Relaxed structures: K2ThCu2S4

In K2ThCu2S4, every Th atom was replaced by Zr, Ce or Hf. Each began in the structure of K2ThCu2S4, and the atoms and the lattice relaxed within its symmetry.

K2ThCu2S4 (C2/m), relaxed in HSE06 (VASP):
{"group": "C2/m", "cell": {"a": 14.568, "b": 4.035, "c": 7.621, "beta": 109.95}, "sites": [["Cu", "4i", 0.181, 0.5, 0.9891], ["K", "4i", 0.1389, 0, 0.5683], ["S", "4i", 0.0213, 0.5, 0.7639], ["S", "4i", 0.2014, 0, 0.1731], ["Th", "2a", 0, 0, 0]]}

K2ThCu2S4 (C2/m), relaxed in PBEsol (VASP):
{"group": "C2/m", "cell": {"a": 14.357, "b": 3.964, "c": 7.527, "beta": 109.88}, "sites": [["Cu", "4i", 0.1805, 0.5, 0.9883], ["K", "4i", 0.1379, 0, 0.5661], ["S", "4i", 0.0233, 0.5, 0.7602], ["S", "4i", 0.2032, 0, 0.1734], ["Th", "2a", 0, 0, 0]]}

K2ZrCu2S4 (C2/m), relaxed in PBEsol (VASP):
{"group": "C2/m", "cell": {"a": 13.735, "b": 3.751, "c": 7.397, "beta": 108.67}, "sites": [["Cu", "4i", 0.1777, 0.5, 0.9861], ["K", "4i", 0.1357, 0, 0.5625], ["S", "4i", 0.0168, 0.5, 0.7698], ["S", "4i", 0.1961, 0, 0.1775], ["Zr", "2a", 0, 0, 0]]}

K2ZrCu2S4 (C2/m), relaxed in r2SCAN (VASP):
{"group": "C2/m", "cell": {"a": 13.912, "b": 3.801, "c": 7.469, "beta": 109.06}, "sites": [["Cu", "4i", 0.1791, 0.5, 0.9872], ["K", "4i", 0.1359, 0, 0.5618], ["S", "4i", 0.0176, 0.5, 0.7726], ["S", "4i", 0.1954, 0, 0.1766], ["Zr", "2a", 0, 0, 0]]}

K2CeCu2S4 (C2/m), relaxed in HSE06 (VASP):
{"group": "C2/m", "cell": {"a": 14.357, "b": 3.982, "c": 7.546, "beta": 109.74}, "sites": [["Ce", "2a", 0, 0, 0], ["Cu", "4i", 0.1796, 0.5, 0.9876], ["K", "4i", 0.1375, 0, 0.5656], ["S", "4i", 0.0198, 0.5, 0.7676], ["S", "4i", 0.1987, 0, 0.1717]]}

K2CeCu2S4 (C2/m), relaxed in PBEsol (VASP):
{"group": "C2/m", "cell": {"a": 14.238, "b": 3.924, "c": 7.453, "beta": 109.76}, "sites": [["Ce", "2a", 0, 0, 0], ["Cu", "4i", 0.1795, 0.5, 0.9861], ["K", "4i", 0.1365, 0, 0.5634], ["S", "4i", 0.0221, 0.5, 0.7632], ["S", "4i", 0.2013, 0, 0.1713]]}

K2HfCu2S4 (C2/m), relaxed in PBEsol (VASP):
{"group": "C2/m", "cell": {"a": 13.699, "b": 3.737, "c": 7.389, "beta": 108.76}, "sites": [["Cu", "4i", 0.1789, 0.5, 0.9859], ["Hf", "2a", 0, 0, 0], ["K", "4i", 0.1362, 0, 0.5637], ["S", "4i", 0.0164, 0.5, 0.7724], ["S", "4i", 0.1943, 0, 0.1778]]}

K2HfCu2S4 (C2/m), relaxed in r2SCAN (VASP):
{"group": "C2/m", "cell": {"a": 13.875, "b": 3.776, "c": 7.457, "beta": 109.16}, "sites": [["Cu", "4i", 0.1807, 0.5, 0.9865], ["Hf", "2a", 0, 0, 0], ["K", "4i", 0.1361, 0, 0.5628], ["S", "4i", 0.0172, 0.5, 0.7753], ["S", "4i", 0.1934, 0, 0.1767]]}

K2ZrCu2S4 (C2/m), held on the lattice of K2ThCu2S4, relaxed in HSE06 (VASP):
{"group": "C2/m", "cell": {"a": 14.575, "b": 4.037, "c": 7.626, "beta": 109.96}, "sites": [["Cu", "4i", 0.1737, 0.5, 0.9927], ["K", "4i", 0.1397, 0, 0.5753], ["S", "4i", 0.0135, 0.5, 0.7817], ["S", "4i", 0.19, 0, 0.163], ["Zr", "2a", 0, 0, 0]]}

K2ZrCu2S4 (C2/m), held on the lattice of K2ThCu2S4, relaxed in PBEsol (VASP):
{"group": "C2/m", "cell": {"a": 14.357, "b": 3.964, "c": 7.527, "beta": 109.88}, "sites": [["Cu", "4i", 0.174, 0.5, 0.9885], ["K", "4i", 0.1381, 0, 0.5739], ["S", "4i", 0.0144, 0.5, 0.778], ["S", "4i", 0.1936, 0, 0.1635], ["Zr", "2a", 0, 0, 0]]}

K2ZrCu2S4 (C2/m), held on the lattice of K2ThCu2S4, relaxed in r2SCAN (VASP):
{"group": "C2/m", "cell": {"a": 14.53, "b": 4.011, "c": 7.614, "beta": 110.17}, "sites": [["Cu", "4i", 0.1743, 0.5, 0.99], ["K", "4i", 0.1381, 0, 0.5727], ["S", "4i", 0.0148, 0.5, 0.7798], ["S", "4i", 0.1928, 0, 0.1628], ["Zr", "2a", 0, 0, 0]]}
